Trigonal In4Ga4SSe7 from first principles

The starting structure is that of GaSe (P-6m2), with 1/2 of the Ga replaced by In and 1/8 of the Se replaced by S in one ordered arrangement.

How was it computed?
GPAW relaxed the cell in PBE+D3(BJ), with GPAW's PBE PAW data sets, plane waves to 550 eV, Gaussian smearing of 0.02 eV, D3(BJ) dispersion. That geometry also served for the hybrid HSE06@PBE (GPAW). A copy was also relaxed with the machine-learned potential PET-OMAD-S+D3(BJ).

Computing times, on virtual CPUs of a shared server
Method | k-points | One run
PBE+D3(BJ) (GPAW) | 8×8×1 | 2.3 min on 6 CPUs
r2SCAN (GPAW) | 8×8×1 | 23 min on 8 CPUs
HSE06@PBE (GPAW) | 5×5×1 | 2.9 min on 6 CPUs
PET-OMAD-S+D3(BJ) | n/a | under 1 s on 1 CPU
One run is the wall time to compute the 16-atom cell from scratch, at fixed geometry with those k-points, plus any analysis of its bands, orbitals and charges, which differs between methods.

The formation energy's elemental references include the S8 molecule.

Where are the atoms?
Trigonal, P3m1 (No. 156), with a = 3.877 Å, c = 32.337 Å
S 1c (2/3, 1/3, 0.8364)
Ga 1b (1/3, 2/3, 0.0388), 1b (1/3, 2/3, 0.4556), 1a (0, 0, 0.2038), 1b (1/3, 2/3, 0.9629)
Se 1a (0, 0, 0.4203), 1a (0, 0, 0.0740), 1c (2/3, 1/3, 0.3270), 1c (2/3, 1/3, 0.1685), 1a (0, 0, 0.9279), 1a (0, 0, 0.5788), 1c (2/3, 1/3, 0.6714)
In 1a (0, 0, 0.2847), 1b (1/3, 2/3, 0.5365), 1a (0, 0, 0.7137), 1a (0, 0, 0.7997)

What does the calculation predict?
Property | PBE+D3(BJ) | HSE06@PBE | PET-OMAD-S+D3(BJ)
Band gap (eV) | 0.47 | 1.11 | n/a
Formation energy (eV/atom) | −0.526 | n/a | −0.475
Volume per atom (Å³) | 26.31 | n/a | 24.66
Bulk modulus (GPa) | n/a | n/a | 37

In PBE+D3(BJ) the gap is direct; the valence edge is mainly Se p. mBJ in the program VASP has no result, as it failed a test of convergence.

What is known of its stability?
At 0 K, PET-OMAD-S+D3(BJ) finds no imaginary vibration in a supercell of 64 atoms.